Computed properties of TiTaRhAl (P4mm)

This crystal was modelled from TiTaRuAl (P4mm; itself made from TaRu by substitution) by replacing Ru by Rh.

How was it computed?
We optimised the atoms and lattice with plane-wave PBEsol, keeping the symmetry. For comparison we relaxed it with the machine-learned potential PET-MAD-S 1.6.

Computing times, on virtual CPUs of a shared Intel Xeon (Granite Rapids) server
Method | k-points | One run
PBEsol | 13×13×5 | 32 s on 1 CPU
r2SCAN | 13×13×5 | 22 s on 1 CPU
PET-MAD-S 1.6 | n/a | under 1 s on 1 CPU
One run is the wall time to compute the 4-atom cell from scratch, at fixed geometry with those k-points, plus any analysis of its bands, orbitals and charges, which differs between methods.

The plasma energy is the unscreened one, from the bands' slopes on the Fermi surface, which was sampled on a fine grid of its own, and not on the k-mesh. It is not the plasmon's energy, which is shifted by transitions between bands. Among metals that have been measured, Drude fits to optical data mostly come within 10% of such values for simple and noble metals. They are up to about 40% lower for transition metals and their compounds, and lower still for strongly correlated ones. The mean over directions is a root mean square. Spin-orbit coupling can matter with Ta: in tests on metals with 5d elements, it lowered the plasma energy by 5% typically and 17% at most. The resistivity is only the part that phonons cause in a perfect, ordered crystal, by the Boltzmann equation with harmonic phonons and no thermal expansion. In tests, half of 39 compounds measured 1.2 to 2 times PBEsol's, in part from their defects. A third measured more, carbides often several times as much, and a few somewhat less. Spin-orbit coupling is left out, and can matter with Ta: in tests with Ta, W, Re, Ir and Pt, leaving it out put the resistivity 4 to 36% low. The mean over directions is the inverse of the mean conductivity, and is near a polycrystal's value.

Where are the atoms?
The crystal is tetragonal (P4mm). Its primitive cell in extended XYZ format, in Å:
4
Lattice="2.8412 0 0 0 2.8412 0 0 0 7.6961" pbc="T T T"
Al 0 0 3.875
Ti 1.421 1.421 5.912
Rh 0 0 7.62
Ta 1.421 1.421 1.833

What does the calculation predict?
Formation energy (eV/atom): PBEsol gives −0.452, PET-MAD-S 1.6 gives −0.453
Volume per atom (Å³): PBEsol gives 15.53, PET-MAD-S 1.6 gives 15.55
Resistivity from phonons at 300 K (mean over directions), in μΩ cm: PBEsol gives 41.2
Drude plasma energy (mean over directions), in eV: PBEsol gives 3.56

It has no band gap in PBEsol, and the states at the Fermi level are mainly Ti d and Ta d.

What is known of its stability?
At 0 K, PBEsol finds no imaginary vibration in a supercell of 72 atoms.